CsNiBO3 (P212121)

The starting structure is that of CsCdBO3 (P213), with Cd replaced by Ni.

VASP relaxed the atoms and the lattice in PBE+U, with PBE PAW potentials (B, O, Ni_pv, Cs_sv), a 520 eV cutoff, Gaussian smearing of 0.05 eV, U = 6.2 eV on Ni d and 3×3×3 k-points along the computed cell's own vectors. r2SCAN was run once at that geometry, with no U, from the same starting spins. The spins are collinear and spin–orbit coupling is left out, so no moment has an orbital part. An atom's moment is the part within a sphere round it, so the atoms' moments needn't add up to the cell's. In a test, such moments on V to Ni lay typically 0.2 to 0.4 μB from measured ordered moments. In a test, a search of spin orders like the one below ended with antiparallel spins for three in four known antiferromagnets, and with parallel ones for seven in eight ferromagnets.

Computing times, on virtual CPUs of a shared Intel Xeon server
Method | k-points | Work | Runs | Total CPU time
PBE+U (VASP) | 3×3×3 | 1 cell of 24 atoms, relaxed | 9 | 2.1 h
r2SCAN (VASP) | 3×3×3 | 1 cell of 24 atoms, fixed geometry | 1 | 46 min
A total includes any relaxation, mostly from another method's geometry, and further runs for band edges, spin states, other properties or references, whose cells and meshes can differ.

The relaxed crystal lies within 0.1 Å of the higher symmetry P213. In a test of crystals so near a higher symmetry, about one in twenty had stopped over 1 meV per atom short of its minimum. The PBE+U formation energy is against the pure elements, each relaxed by the same method but with no U on Ni. It includes the fitted corrections of Wang et al. (2021) that the Materials Project uses: −0.687 eV for each O and −2.541 eV for each Ni. In a test on known compounds, such values lay typically 0.05 eV per atom from measured enthalpies, and over 0.18 in one case of ten. It doesn't show whether the crystal is stable against other compounds.

The crystal is orthorhombic (P212121). Its 24-atom cell in extended XYZ format, in Å:
24
Lattice="7.1731 0 0 0 7.1546 0 0 0 7.168" pbc="T T T"
B 4.352 4.331 4.343
B 2.821 0.754 6.409
B 0.766 6.401 2.825
B 6.408 2.824 0.759
O 3.773 0.747 5.404
O 1.768 0.199 2.824
O 4.35 5.334 3.394
O 0.186 2.831 1.764
O 5.355 3.379 4.344
O 0.764 5.398 3.774
O 3.4 4.324 5.348
O 5.405 3.776 0.76
O 2.823 1.757 0.19
O 6.987 6.408 1.82
O 1.818 6.956 6.408
O 6.409 1.82 6.978
Ni 4.598 2.568 6.147
Ni 1.011 1.01 1.021
Ni 6.162 4.587 2.563
Ni 2.576 6.145 4.605
Cs 4.611 1.022 2.555
Cs 1.025 2.555 4.613
Cs 2.562 4.599 1.029
Cs 6.148 6.132 6.139

Spin moments in μB, in the same order of atoms:
PBE+U: 0.00 0.00 0.00 0.00 0.01 0.00 −0.04 0.01 0.00 −0.04 −0.01 0.00 0.04 −0.01 0.00 0.04 1.78 1.78 −1.78 −1.78 0.00 0.00 0.00 0.00
r2SCAN: 0.00 0.00 0.00 0.00 0.02 0.01 −0.06 0.02 0.01 −0.06 −0.02 −0.01 0.06 −0.02 −0.01 0.06 1.64 1.64 −1.64 −1.64 0.00 0.00 0.00 0.00

Net spin moment of the 24-atom cell: PBE+U gives 0.00 μB, r2SCAN gives 0.00 μB
Formation energy: PBE+U gives −2.086 eV/atom
Volume: PBE+U gives 15.33 Å³ per atom

In PBE+U the state given has antiparallel spins that cancel, and a gap at the computed k-points. Its spins started with sizes of 3 μB on Ni. The crystal was first relaxed from a start with parallel spins, and two other patterns of signs were then tried at that geometry. The lower lay 36 meV per atom of Ni below the first state, so it was relaxed in its turn and is the one given. The first had parallel spins, with a net moment of 8.00 μB for this cell. An order that wasn't tried may lie lower. The relaxation kept the symmetry of the atoms and their starting spins. Any distortions of under 0.02 Å were then averaged out. The crystal started in the space group P213 and ended in P212121. That change may belong to this one state at 0 K, and need not be seen in a sample.